Relaxed structures: Cd3Zn2SeTe4

In Cd3Zn2SeTe4, one Te atom in 12 (next to 2 Cd and 2 Zn) was replaced by P, Br or Sb. All runs used one cell of 30 atoms, in which the atoms and the lattice relaxed.

Cd3Zn2SeTe4 (F222), relaxed in r2SCAN:
{"group": "F222", "cell": {"a": 6.272, "b": 6.273, "c": 31.639}, "sites": [["Cd", "4b", 0, 0, 0.5], ["Cd", "8g", 0, 0, 0.1094], ["Se", "4c", 0.25, 0.25, 0.25], ["Te", "8h", 0.25, 0.25, 0.0547], ["Te", "8h", 0.25, 0.25, 0.6642], ["Zn", "8g", 0, 0, 0.2897]]}

Cd3Zn2SeTe4 (F222), relaxed in PBEsol:
{"group": "F222", "cell": {"a": 6.219, "b": 6.22, "c": 31.312}, "sites": [["Cd", "4b", 0, 0, 0.5], ["Cd", "8g", 0, 0, 0.1092], ["Se", "4c", 0.25, 0.25, 0.25], ["Te", "8h", 0.25, 0.25, 0.0546], ["Te", "8h", 0.25, 0.25, 0.6639], ["Zn", "8g", 0, 0, 0.2898]]}

P substituting for Te (next to 2 Cd and 2 Zn) in Cd3Zn2SeTe4 (F222), 1 in 12, relaxed in r2SCAN:
30
Lattice="4.3825 4.4022 0 4.3566 -8.7788 0 2.1912 2.2011 -15.7989" pbc="T T T"
Cd 4.385 0.03 -15.734
Cd 8.748 0.017 -15.747
Cd 4.371 4.381 -15.734
Te 4.293 -2.18 -14.013
Te 8.82 -2.188 -14.013
Te 4.378 2.205 -13.965
Cd 6.556 -2.184 -12.36
Cd 2.216 1.954 -12.118
Cd 6.54 2.457 -12.118
Te 6.597 -4.401 -10.632
Te 6.516 0.033 -10.632
P 6.569 4.406 -10.544
Zn 4.167 0.017 -9.32
Zn 4.589 4.394 -9.32
Zn 4.365 -4.385 -9.184
Se 4.357 -2.184 -7.96
Se 8.756 -2.185 -7.96
Se 4.378 2.205 -7.982
Zn 6.556 -2.184 -6.721
Zn 2.21 2.215 -6.716
Zn 6.546 2.196 -6.716
Te 6.557 -4.374 -5.216
Te 2.187 0.004 -5.226
Te 6.556 0.006 -5.216
Cd 4.365 -4.385 -3.473
Cd 4.367 0.012 -3.463
Cd 4.389 4.399 -3.463
Te 4.362 -6.579 -1.715
Te 4.368 -2.192 -1.715
Te 4.378 2.205 -1.705

P substituting for Te (next to 2 Cd and 2 Zn) in Cd3Zn2SeTe4 (F222), 1 in 12, relaxed in PBEsol:
30
Lattice="4.3456 4.3736 0 4.3179 -8.7199 0 2.1728 2.1868 -15.6086" pbc="T T T"
Cd 8.673 0.018 -15.553
Cd 4.347 0.03 -15.54
Cd 4.335 4.352 -15.54
Te 4.25 -2.165 -13.847
Te 8.749 -2.172 -13.847
Te 4.341 2.191 -13.798
Cd 6.5 -2.169 -12.219
Cd 2.199 1.949 -11.974
Cd 6.483 2.434 -11.974
Te 6.54 -4.368 -10.516
Te 6.46 0.031 -10.516
P 6.514 4.378 -10.433
Zn 4.136 0.015 -9.213
Zn 4.546 4.367 -9.213
Zn 4.327 -4.355 -9.081
Se 4.32 -2.166 -7.867
Se 8.68 -2.171 -7.867
Se 4.341 2.191 -7.892
Zn 6.5 -2.169 -6.635
Zn 2.192 2.2 -6.631
Zn 6.49 2.183 -6.631
Te 2.168 0.005 -5.156
Te 6.5 -4.345 -5.146
Te 6.5 0.007 -5.146
Cd 4.327 -4.355 -3.421
Cd 4.33 0.012 -3.412
Cd 4.352 4.371 -3.412
Te 4.324 -6.534 -1.691
Te 4.33 -2.177 -1.691
Te 4.341 2.191 -1.681

Br substituting for Te (next to 2 Cd and 2 Zn) in Cd3Zn2SeTe4 (F222), 1 in 12, relaxed in r2SCAN:
30
Lattice="4.45 4.4436 0 4.4589 -8.8963 0 2.225 2.2218 -15.8537" pbc="T T T"
Cd 8.906 -0.006 -15.839
Te 8.88 -2.26 -14.124
Te 4.482 -2.196 -14.124
Te 4.451 2.22 -14.113
Cd 6.662 -6.648 -12.443
Cd 6.681 -2.228 -12.358
Cd 6.7 2.192 -12.443
Te 6.677 -4.486 -10.658
Te 6.685 0.031 -10.658
Br 6.676 4.442 -10.638
Zn 4.456 -4.45 -9.162
Zn 8.798 -4.441 -9.054
Zn 4.563 -0.015 -9.054
Se 4.443 -2.239 -7.938
Se 8.919 -2.217 -7.938
Se 4.451 2.22 -7.944
Zn 6.681 -2.228 -6.672
Zn 2.222 2.218 -6.667
Zn 6.68 2.222 -6.667
Te 6.678 -4.451 -5.217
Te 2.226 -0.002 -5.211
Te 6.684 -0.005 -5.217
Cd 8.903 -4.453 -3.482
Cd 4.456 -4.45 -3.473
Cd 4.459 -0.003 -3.482
Te 4.44 -6.677 -1.741
Te 4.472 -2.223 -1.741
Te 4.451 2.22 -1.743
Cd 2.238 -2.212 -0.038
Cd 2.215 2.209 -0.038

Br substituting for Te (next to 2 Cd and 2 Zn) in Cd3Zn2SeTe4 (F222), 1 in 12, relaxed in PBEsol:
30
Lattice="4.4181 4.3941 0 4.4257 -8.7959 0 2.2091 2.1971 -15.6868" pbc="T T T"
Cd 8.841 -0.005 -15.669
Te 4.452 -2.167 -13.973
Te 8.813 -2.237 -13.973
Te 4.419 2.196 -13.963
Cd 6.612 -6.575 -12.316
Cd 6.652 2.171 -12.316
Cd 6.632 -2.202 -12.233
Te 6.626 -4.434 -10.547
Te 6.638 0.03 -10.547
Br 6.628 4.393 -10.516
Zn 4.423 -4.399 -9.07
Zn 8.758 -4.39 -8.991
Zn 4.507 -0.015 -8.991
Se 4.419 2.196 -7.857
Se 4.409 -2.212 -7.849
Se 8.855 -2.192 -7.849
Zn 6.632 -2.202 -6.608
Zn 2.211 2.197 -6.597
Zn 6.628 2.195 -6.597
Te 6.628 -4.399 -5.15
Te 2.21 -0.001 -5.146
Te 6.636 -0.005 -5.15
Cd 4.423 -4.399 -3.433
Cd 8.838 -4.401 -3.444
Cd 4.426 -0.004 -3.444
Te 4.405 -6.602 -1.714
Te 4.441 -2.197 -1.714
Te 4.419 2.196 -1.72
Cd 2.221 -2.185 -0.041
Cd 2.2 2.183 -0.041

Sb substituting for Te (next to 2 Cd and 2 Zn) in Cd3Zn2SeTe4 (F222), 1 in 12, relaxed in r2SCAN:
30
Lattice="4.4454 4.3928 0 4.4212 -8.7614 0 2.2227 2.1964 -15.9615" pbc="T T T"
Te 4.435 -2.197 -14.206
Te 8.869 -2.163 -14.206
Te 4.441 2.2 -14.235
Cd 6.652 -2.18 -12.462
Cd 2.239 2.104 -12.478
Cd 6.644 2.296 -12.478
Te 6.641 -4.403 -10.716
Te 6.663 0.043 -10.716
Sb 6.664 4.397 -10.668
Zn 4.398 0.022 -9.277
Zn 4.485 4.379 -9.277
Zn 4.429 -4.377 -9.239
Se 4.449 -2.193 -7.965
Se 8.855 -2.167 -7.965
Se 4.441 2.2 -7.948
Zn 6.64 -6.567 -6.724
Zn 6.652 -2.18 -6.713
Zn 6.664 2.207 -6.724
Te 6.652 -4.376 -5.228
Te 2.219 0.004 -5.231
Te 6.652 0.016 -5.228
Cd 4.429 -4.377 -3.512
Cd 4.433 0.017 -3.502
Cd 4.45 4.384 -3.502
Te 4.426 -6.568 -1.75
Te 4.432 -2.185 -1.75
Te 4.441 2.2 -1.734
Cd 6.636 -6.548 -0.01
Cd 2.223 -2.205 -0.01
Cd 6.652 -2.18 -0.026

Sb substituting for Te (next to 2 Cd and 2 Zn) in Cd3Zn2SeTe4 (F222), 1 in 12, relaxed in PBEsol:
30
Lattice="4.4087 4.3529 0 4.3828 -8.68 0 2.2043 2.1764 -15.8021" pbc="T T T"
Te 4.396 -2.179 -14.065
Te 8.795 -2.14 -14.065
Te 4.404 2.181 -14.092
Cd 2.22 2.089 -12.359
Cd 6.589 2.273 -12.359
Cd 6.596 -2.159 -12.345
Te 6.586 -4.362 -10.619
Te 6.606 0.043 -10.619
Sb 6.609 4.357 -10.569
Zn 4.391 -4.336 -9.156
Zn 4.367 0.02 -9.187
Zn 4.441 4.341 -9.187
Se 4.411 -2.171 -7.887
Se 8.78 -2.148 -7.887
Se 4.404 2.181 -7.872
Zn 2.2 2.172 -6.656
Zn 6.609 2.189 -6.656
Zn 6.596 -2.159 -6.641
Te 6.597 -4.336 -5.166
Te 2.2 0.004 -5.168
Te 6.595 0.018 -5.166
Cd 4.391 -4.336 -3.473
Cd 4.395 0.018 -3.46
Cd 4.413 4.344 -3.46
Te 4.39 -6.507 -1.729
Te 4.393 -2.165 -1.729
Te 4.404 2.181 -1.711
Cd 6.58 -6.486 -0.008
Cd 2.203 -2.185 -0.008
Cd 6.596 -2.159 -0.029
